Relaxed structures: GeSiO4

Films of GeSiO4 with (010) faces were cut to different thicknesses. Each has the bulk's composition, and bare surfaces. Indices refer to the conventional cell of the ordered crystal (Cmmm). On the tetragonal axes of the simpler crystal in which Si and Ge aren't told apart, (010) is of the type {110}. The in-plane lattice was held at the bulk's, and all atoms relaxed.

The (010) surface of GeSiO4 (Cmmm), 6.2 Å film, relaxed in PBE (Quantum ESPRESSO):
12
Lattice="2.7989 0 0 0 6.1311 0 0 0 18.4028" pbc="T T F"
O 0 0 6.386
Si 1.399 0 7.343
O 1.399 1.873 7.495
O 1.399 4.258 7.495
Ge 0 3.066 7.894
O 0 0 8.703
O 0 3.066 9.699
Ge 0 0 10.509
O 1.399 1.193 10.908
O 1.399 4.938 10.908
Si 1.399 3.066 11.059
O 0 3.066 12.017

The (010) surface of GeSiO4 (Cmmm), 9.3 Å film, relaxed in PBE (Quantum ESPRESSO):
18
Lattice="2.7989 0 0 0 6.1311 0 0 0 21.5064" pbc="T T F"
O 0 0 6.501
Si 1.399 0 7.488
O 1.399 1.881 7.486
O 1.399 4.25 7.486
Ge 0 3.066 7.774
O 0 0 8.811
O 0 3.066 9.611
Ge 0 0 10.753
O 1.399 1.284 10.753
Si 1.399 3.066 10.753
O 1.399 4.847 10.753
O 0 3.066 11.896
O 0 0 12.695
Ge 0 3.066 13.733
Si 1.399 0 14.018
O 1.399 1.881 14.021
O 1.399 4.25 14.021
O 0 0 15.005
